Relaxed structures: Sr2Ca2Sb2S

Shear strain was applied to Sr2Ca2Sb2S between [001] and [110]. The strain is the decrease of the right angle between them, in hundredths of a radian. Indices refer to the conventional cell of the ordered crystal (I4/mmm). Only the atoms relaxed in the strained cells.

Sr2Ca2Sb2S (I4/mmm), unstable to distortion according to a learned potential, relaxed in MS-PBEl (VASP):
{"group": "I4/mmm", "cell": {"a": 5.251, "c": 17.333}, "sites": [["Ca", "4c", 0, 0.5, 0], ["S", "2a", 0, 0, 0], ["Sb", "4e", 0, 0, 0.3691], ["Sr", "4e", 0, 0, 0.1754]]}

Sr2Ca2Sb2S (I4/mmm), +2.25% shear strain between [001] and [110], relaxed in HSE06 (VASP):
{"group": "C2/m", "cell": {"a": 7.34, "b": 7.339, "c": 9.258, "beta": 112.06}, "sites": [["Ca", "4e", 0.25, 0.25, 0], ["S", "2a", 0, 0, 0], ["Sb", "4i", 0.1271, 0.5, 0.2618], ["Sr", "4i", 0.1757, 0, 0.3506]]}

Sr2Ca2Sb2S (I4/mmm), +2.25% shear strain between [001] and [110], relaxed in PBEsol (VASP):
{"group": "C2/m", "cell": {"a": 7.261, "b": 7.261, "c": 9.159, "beta": 112.06}, "sites": [["Ca", "4e", 0.25, 0.25, 0], ["S", "2a", 0, 0, 0], ["Sb", "4i", 0.1265, 0.5, 0.2609], ["Sr", "4i", 0.1749, 0, 0.3501]]}

Sr2Ca2Sb2S (I4/mmm), +2.25% shear strain between [001] and [110], relaxed in r2SCAN (VASP):
{"group": "C2/m", "cell": {"a": 7.345, "b": 7.345, "c": 9.272, "beta": 112.04}, "sites": [["Ca", "4e", 0.25, 0.25, 0], ["S", "2a", 0, 0, 0], ["Sb", "4i", 0.1272, 0.5, 0.2619], ["Sr", "4i", 0.1755, 0, 0.3503]]}

Sr2Ca2Sb2S (I4/mmm), +2.25% shear strain between [001] and [110], relaxed in MS-PBEl (VASP):
{"group": "C2/m", "cell": {"a": 7.426, "b": 7.426, "c": 9.352, "beta": 112.1}, "sites": [["Ca", "4e", 0.25, 0.25, 0], ["S", "2a", 0, 0, 0], ["Sb", "4i", 0.127, 0.5, 0.2617], ["Sr", "4i", 0.1761, 0, 0.3509]]}

Sr2Ca2Sb2S (I4/mmm), +4.5% shear strain between [001] and [110], relaxed in HSE06 (VASP):
{"group": "C2/m", "cell": {"a": 7.341, "b": 7.339, "c": 9.183, "beta": 110.96}, "sites": [["Ca", "4e", 0.25, 0.25, 0], ["S", "2a", 0, 0, 0], ["Sb", "4i", 0.1235, 0.5, 0.2619], ["Sr", "4i", 0.1761, 0, 0.3508]]}

Sr2Ca2Sb2S (I4/mmm), +4.5% shear strain between [001] and [110], relaxed in PBEsol (VASP):
{"group": "C2/m", "cell": {"a": 7.263, "b": 7.261, "c": 9.085, "beta": 110.96}, "sites": [["Ca", "4e", 0.25, 0.25, 0], ["S", "2a", 0, 0, 0], ["Sb", "4i", 0.1225, 0.5, 0.2609], ["Sr", "4i", 0.1749, 0, 0.3503]]}

Sr2Ca2Sb2S (I4/mmm), +4.5% shear strain between [001] and [110], relaxed in r2SCAN (VASP):
{"group": "C2/m", "cell": {"a": 7.347, "b": 7.345, "c": 9.197, "beta": 110.94}, "sites": [["Ca", "4e", 0.25, 0.25, 0], ["S", "2a", 0, 0, 0], ["Sb", "4i", 0.1236, 0.5, 0.262], ["Sr", "4i", 0.1758, 0, 0.3505]]}

Sr2Ca2Sb2S (I4/mmm), +4.5% shear strain between [001] and [110], relaxed in MS-PBEl (VASP):
{"group": "C2/m", "cell": {"a": 7.428, "b": 7.426, "c": 9.276, "beta": 111.0}, "sites": [["Ca", "4e", 0.25, 0.25, 0], ["S", "2a", 0, 0, 0], ["Sb", "4i", 0.1232, 0.5, 0.2618], ["Sr", "4i", 0.1769, 0, 0.3511]]}

Sr2Ca2Sb2S (I4/mmm), +6.75% shear strain between [001] and [110], relaxed in HSE06 (VASP):
{"group": "C2/m", "cell": {"a": 7.344, "b": 7.339, "c": 9.108, "beta": 109.85}, "sites": [["Ca", "4e", 0.25, 0.25, 0], ["S", "2a", 0, 0, 0], ["Sb", "4i", 0.1199, 0.5, 0.262], ["Sr", "4i", 0.1765, 0, 0.3511]]}

Sr2Ca2Sb2S (I4/mmm), +6.75% shear strain between [001] and [110], relaxed in PBEsol (VASP):
{"group": "C2/m", "cell": {"a": 7.265, "b": 7.261, "c": 9.011, "beta": 109.85}, "sites": [["Ca", "4e", 0.25, 0.25, 0], ["S", "2a", 0, 0, 0], ["Sb", "4i", 0.1187, 0.5, 0.2611], ["Sr", "4i", 0.1748, 0, 0.3506]]}

Sr2Ca2Sb2S (I4/mmm), +6.75% shear strain between [001] and [110], relaxed in r2SCAN (VASP):
{"group": "C2/m", "cell": {"a": 7.349, "b": 7.345, "c": 9.122, "beta": 109.83}, "sites": [["Ca", "4e", 0.25, 0.25, 0], ["S", "2a", 0, 0, 0], ["Sb", "4i", 0.12, 0.5, 0.2621], ["Sr", "4i", 0.1761, 0, 0.3508]]}

Sr2Ca2Sb2S (I4/mmm), +6.75% shear strain between [001] and [110], relaxed in MS-PBEl (VASP):
{"group": "C2/m", "cell": {"a": 7.43, "b": 7.426, "c": 9.201, "beta": 109.89}, "sites": [["Ca", "4e", 0.25, 0.25, 0], ["S", "2a", 0, 0, 0], ["Sb", "4i", 0.1196, 0.5, 0.2619], ["Sr", "4i", 0.1775, 0, 0.3514]]}
